Relaxed structures: Sn2Si3C4Ge

In Sn2Si3C4Ge, every Sn atom was replaced by Zr, Hf or Pb. Each began in the structure of Sn2Si3C4Ge, and the atoms and the lattice relaxed within its symmetry.

Sn2Si3C4Ge (R3m), unstable to distortion according to a learned potential, relaxed in rev-vdW-DF2 (VASP):
{"group": "R3m", "cell": {"a": 3.187, "c": 50.127}, "sites": [["C", "3a", 0, 0, 0.001], ["C", "3a", 0, 0, 0.1128], ["C", "3a", 0, 0, 0.3974], ["C", "3a", 0, 0, 0.6177], ["Ge", "3a", 0, 0, 0.8887], ["Si", "3a", 0, 0, 0.4349], ["Si", "3a", 0, 0, 0.6557], ["Si", "3a", 0, 0, 0.9385], ["Sn", "3a", 0, 0, 0.045], ["Sn", "3a", 0, 0, 0.1584]]}

Zr2Si3C4Ge (R3m), unstable to distortion according to a learned potential, relaxed in rev-vdW-DF2 (VASP):
{"group": "R3m", "cell": {"a": 3.197, "c": 46.833}, "sites": [["C", "3a", 0, 0, 0.1188], ["C", "3a", 0, 0, 0.401], ["C", "3a", 0, 0, 0.6112], ["C", "3a", 0, 0, 0.9981], ["Ge", "3a", 0, 0, 0.8808], ["Si", "3a", 0, 0, 0.4412], ["Si", "3a", 0, 0, 0.6531], ["Si", "3a", 0, 0, 0.9327], ["Zr", "3a", 0, 0, 0.0471], ["Zr", "3a", 0, 0, 0.1661]]}

Hf2Si3C4Ge (R3m), relaxed in rev-vdW-DF2 (VASP):
{"group": "R3m", "cell": {"a": 3.192, "c": 46.486}, "sites": [["C", "3a", 0, 0, 0.0013], ["C", "3a", 0, 0, 0.3886], ["C", "3a", 0, 0, 0.5994], ["C", "3a", 0, 0, 0.881], ["Ge", "3a", 0, 0, 0.1197], ["Hf", "3a", 0, 0, 0.8342], ["Hf", "3a", 0, 0, 0.9527], ["Si", "3a", 0, 0, 0.0674], ["Si", "3a", 0, 0, 0.3466], ["Si", "3a", 0, 0, 0.5591]]}

Pb2Si3C4Ge (R3m), unstable to distortion according to a learned potential, relaxed in rev-vdW-DF2 (VASP):
{"group": "R3m", "cell": {"a": 3.214, "c": 51.594}, "sites": [["C", "3a", 0, 0, 0.1123], ["C", "3a", 0, 0, 0.3991], ["C", "3a", 0, 0, 0.6175], ["C", "3a", 0, 0, 0.9988], ["Ge", "3a", 0, 0, 0.8902], ["Pb", "3a", 0, 0, 0.0438], ["Pb", "3a", 0, 0, 0.1597], ["Si", "3a", 0, 0, 0.4358], ["Si", "3a", 0, 0, 0.6543], ["Si", "3a", 0, 0, 0.9385]]}

Pb2Si3C4Ge (R3m), held on the lattice of Sn2Si3C4Ge, relaxed in rev-vdW-DF2 (VASP):
{"group": "R3m", "cell": {"a": 3.187, "c": 50.132}, "sites": [["C", "3a", 0, 0, 0.0016], ["C", "3a", 0, 0, 0.3839], ["C", "3a", 0, 0, 0.6003], ["C", "3a", 0, 0, 0.8862], ["Ge", "3a", 0, 0, 0.1119], ["Pb", "3a", 0, 0, 0.838], ["Pb", "3a", 0, 0, 0.956], ["Si", "3a", 0, 0, 0.063], ["Si", "3a", 0, 0, 0.3463], ["Si", "3a", 0, 0, 0.5628]]}
